Crystal record: In4Hf2SnO12 (P1)

This crystal was derived from In4Sn3O12 (P1) by replacing 66.7% of the Sn by Hf in an ordered pattern.

How was it computed?
The geometry is from r2SCAN (VASP, 520 eV cutoff). Single-point runs followed with the hybrid HSE06 (VASP). Values from PBEsol (VASP) follow a separate relaxation.

Computing times, on virtual CPUs of a shared Intel Xeon server
Method | k-points | One run
r2SCAN (VASP) | 4×4×4 | 3.6 min on 6 CPUs
PBEsol (VASP) | 4×4×4 | 4.4 min on 4 CPUs
r2SCAN+rVV10 (VASP) | 4×4×4 | 11 min on 2 CPUs
MVS (VASP) | 4×4×4 | 8.8 min on 2 CPUs
HSE06 (VASP) | 2×2×2 | 9.9 min on 8 CPUs
DSH (VASP) | 2×2×2 | 8.5 min on 12 CPUs
One run is the wall time to compute the 19-atom cell from scratch, at fixed geometry with those k-points, plus any analysis of its bands, orbitals and charges, which differs between methods. One run of DSH (VASP) leaves out the run for its permittivity.

Optical values are for the mean permittivity over polarisations, from direct transitions, broadened by 0.1 eV or more, and lack excitons, local fields and phonons. They have a k-mesh of their own (6×6×6), which can leave them a few per cent off. For HSE06 they come from the transitions of r2SCAN, all moved by the difference between the direct gaps, which can jump by a few tenths of an eV where that gap changes its k-point or its bands. The onset of absorption is not the band gap. In tests on known crystals, it was typically 23% too low in PBEsol and 8% too low in r2SCAN, but 9% too high with the hybrid HSE06.

Where are the atoms?
The crystal is triclinic (P1). Its primitive cell in POSCAR format:
In4Hf2SnO12
1.0
6.256 -0.0084 0.0141
-1.079 6.2046 0.0417
-1.0372 -1.196 5.9903
O In Hf Sn
12 4 2 1
Direct
0.0748 0.5851 0.9056
0.2163 0.2556 0.2941
0.2938 0.7486 0.5474
0.3376 0.0097 0.9281
0.4596 0.3789 0.7427
0.4823 0.626 0.1742
0.5749 0.098 0.4609
0.711 0.7925 0.8086
0.8074 0.2725 0.0324
0.8105 0.4977 0.4503
0.9917 0.132 0.685
0.9898 0.8662 0.2937
0 0.003 0.0043
0.0854 0.5428 0.2546
0.5295 0.2889 0.1819
0.7108 0.8148 0.4638
0.2606 0.0716 0.5603
0.398 0.6869 0.8593
0.7934 0.3647 0.7241

What does the calculation predict?
Method | Band gap (eV) | Formation energy (eV/atom) | Volume per atom (Å³) | Onset of strong absorption (10 per μm), in eV
r2SCAN | 2.77 | −2.475 | 12.26 | 4.25
HSE06 | 3.75 | n/a | n/a | 4.98
PBEsol | 2.11 | −2.275 | 12.22 | 3.63

In r2SCAN the gap is nearly direct; the valence edge is mainly O p; the conduction edge is mainly In s and O s.

What is known of its stability?
Its r2SCAN energy of mixing from In4Sn3O12 and In4Hf3O12 in the P1 structure is +8 meV/atom.